Hexagonal ZrNiAl from first principles

The starting structure is a calculated one from the Alexandria database (agm003198871).

How was it computed?
r2SCAN: meta-GGA DFT (our DFT code), gave the structure
PBEsol: plane-wave DFT (our DFT code), relaxed for itself

Computing times, on virtual CPUs of a shared AMD EPYC server
Method | k-points | One run
r2SCAN (our DFT code) | 10×10×7 | 35 s on 1 CPU
PBEsol (our DFT code) | 10×10×7 | 20 s on 1 CPU
r2SCAN+rVV10 (VASP) | 10×10×7 | not given
SCAN+rVV10 (VASP) | 10×10×7 | not given
HSE06 (our DFT code) | 8×8×6 | 37 s on 4 CPUs
PBEsol+DMFT (w2dynamics) | 14×14×10 | not given
One run is the wall time to compute the 6-atom cell from scratch, at fixed geometry with those k-points, plus any analysis of its bands, orbitals and charges, which differs between methods. DMFT's k-points and times are for primitive cells, which can have fewer atoms, and one run covers its bands and all the iterations of its loop.

The properties listed below are for a state with no moment on Ni. The plasma energy is the unscreened one, from the bands' slopes on the Fermi surface, which was sampled on a fine grid of its own, and not on the k-mesh. It is not the plasmon's energy, which is shifted by transitions between bands. Among metals that have been measured, Drude fits to optical data mostly come within 10% of such values for simple and noble metals. They are up to about 40% lower for transition metals and their compounds, and lower still for strongly correlated ones. The mean over directions is a root mean square. The resistivity is only the part that phonons cause in a perfect, ordered crystal, by the Boltzmann equation with harmonic phonons and no thermal expansion. In tests, half of 74 compounds measured 1.1 to 2 times r2SCAN's value, or 1.2 to 2.1 times PBEsol's, in part from their defects. A quarter measured more, carbides often several times as much, and a few about a third less than was computed. The mean over directions is the inverse of the mean conductivity, and is near a polycrystal's value.

Where are the atoms?
data_ZrNiAl
_symmetry_space_group_name_H-M 'P63/mmc'
_symmetry_Int_Tables_number 194
_cell_length_a 4.46
_cell_length_b 4.46
_cell_length_c 5.49
_cell_angle_alpha 90
_cell_angle_beta 90
_cell_angle_gamma 120
loop_
_atom_site_label
_atom_site_fract_x
_atom_site_fract_y
_atom_site_fract_z
Al1 0 0 0
Ni1 0.6667 0.3333 0.25
Zr1 0.3333 0.6667 0.25

What does the calculation predict?
Formation energy (eV/atom): r2SCAN gives −0.582, PBEsol gives −0.574
Volume per atom (Å³): r2SCAN gives 15.76, PBEsol gives 15.51
Resistivity from phonons at 300 K (mean over directions), in μΩ cm: r2SCAN gives 31.5, PBEsol gives 30.9
Drude plasma energy (mean over directions), in eV: r2SCAN gives 4.38, PBEsol gives 4.30

It has no band gap in r2SCAN, and the states at the Fermi level are mainly Zr d and Ni d. It has none in HSE06 either. Dynamical mean-field theory (PBEsol+DMFT in w2dynamics; U = 8.5 eV and J = 0.93 eV on Ni d) describes the paramagnet at 600 K. Such results depend on U and J. The paramagnet is a Fermi liquid. It has a mass enhancement of 1.1 and no large unscreened d moment.

What has been measured?
A sample of this composition has been made, with a cell that fits P-62m (Zumdick et al., 1999).

What is known of its stability?
At 0 K, r2SCAN finds no imaginary vibration in a supercell of 192 atoms.